Crystal record: Mo6AlSn (Pm-3)

Mo6AlSn was built from Mo6AlSi (Pm-3) by replacing Si by Sn.

PBE: plane-wave DFT (Quantum ESPRESSO), gave the structure
PET-MAD-S 1.6: machine-learned potential, relaxed for itself
LDA: plane-wave DFT (GPAW), relaxed for itself

Computing times, on virtual CPUs of a shared server
Method | k-points | One run
PBE (Quantum ESPRESSO) | 8×8×8 | 76 s on 8 CPUs
LDA (GPAW) | 8×8×8 | not given
SCAN (VASP) | 8×8×8 | not given
PET-MAD-S 1.6 | n/a | under 1 s on 1 CPU
One run is the wall time to compute the 8-atom cell from scratch, at fixed geometry with those k-points, plus any analysis of its bands, orbitals and charges, which differs between methods.

The density of states is a broadened average over interpolated bands, and can be 20% or more from the value at the Fermi level itself.

The crystal is cubic (Pm-3). Its primitive cell in JSON:
{"lattice_angstrom": [[0.0, -5.0456, 0.0], [5.0456, 0.0, 0.0], [0.0, 0.0, 5.0456]], "species": ["Al", "Sn", "Mo", "Mo", "Mo", "Mo", "Mo", "Mo"], "fractional": [[0.5, 0.5, 0.5], [0.0, 0.0, 0.0], [0.5, 0.0, 0.7434], [0.7434, 0.5, 0.0], [0.0, 0.7434, 0.5], [0.5, 0.0, 0.2566], [0.2566, 0.5, 0.0], [0.0, 0.2566, 0.5]]}

Property | PBE | PET-MAD-S 1.6 | LDA
Formation energy (eV/atom) | −0.080 | −0.101 | −0.125
Volume per atom (Å³) | 16.06 | 15.90 | 15.25
Bulk modulus (GPa) | n/a | 192 | n/a
Density of states at E_F (states/eV per atom) | 0.58 | n/a | 0.56

It has no band gap in PBE, and the states at the Fermi level are mainly Mo d.

At 0 K, PET-MAD-S 1.6 finds no imaginary vibration in a supercell of 64 atoms.